Tetragonal BaCoRhGe2 from first principles

The starting structure is a calculated one from the Open Quantum Materials Database.

How was it computed?
r2SCAN: meta-GGA DFT (our DFT code), gave the structure
PBEsol: plane-wave DFT (our DFT code), relaxed for itself

Computing times, on virtual CPUs of a shared AMD EPYC server
Method | k-points | One run
r2SCAN (our DFT code) | 9×9×9 | 71 s on 1 CPU
PBEsol (our DFT code) | 9×9×9 | 55 s on 1 CPU
TPSS (VASP) | 9×9×9 | not given
HSE06 (our DFT code) | 7×7×7 | 70 s on 4 CPUs
One run is the wall time to compute the 5-atom cell from scratch, at fixed geometry with those k-points, plus any analysis of its bands, orbitals and charges, which differs between methods.

The properties listed below are for a state with no moment on Co. The plasma energy is the unscreened one, from the bands' slopes on the Fermi surface, which was sampled on a fine grid of its own, and not on the k-mesh. It is not the plasmon's energy, which is shifted by transitions between bands. Among metals that have been measured, Drude fits to optical data mostly come within 10% of such values for simple and noble metals. They are up to about 40% lower for transition metals and their compounds, and lower still for strongly correlated ones. The mean over directions is a root mean square. The resistivity is only the part that phonons cause in a perfect, ordered crystal, by the Boltzmann equation with harmonic phonons and no thermal expansion. In tests, half of 74 compounds measured 1.1 to 2 times r2SCAN's value, or 1.2 to 2.1 times PBEsol's, in part from their defects. A quarter measured more, carbides often several times as much, and a few about a third less than was computed. The mean over directions is the inverse of the mean conductivity, and is near a polycrystal's value.

Where are the atoms?
The crystal is tetragonal (I-4m2). Its primitive cell in POSCAR format:
BaCoRhGe2
1.0
-4.0883 0 0
0 4.0883 0
2.0441 -2.0441 -6.1574
Co Ge Rh Ba
1 2 1 1
Direct
0.25 0.75 0.5
0.6516 0.6516 0.3032
0.3484 0.3484 0.6968
0.75 0.25 0.5
0 0 0

What does the calculation predict?
Method | Formation energy (eV/atom) | Volume per atom (Å³) | Resistivity from phonons at 300 K (mean over directions), in μΩ cm | Drude plasma energy (mean over directions), in eV
r2SCAN | −0.552 | 20.58 | 21.2 | 2.83
PBEsol | −0.575 | 19.69 | 21.2 | 2.97

It has no band gap in r2SCAN. It has none in HSE06 either.

What is known of its stability?
At 0 K, r2SCAN finds no imaginary vibration in a supercell of 135 atoms.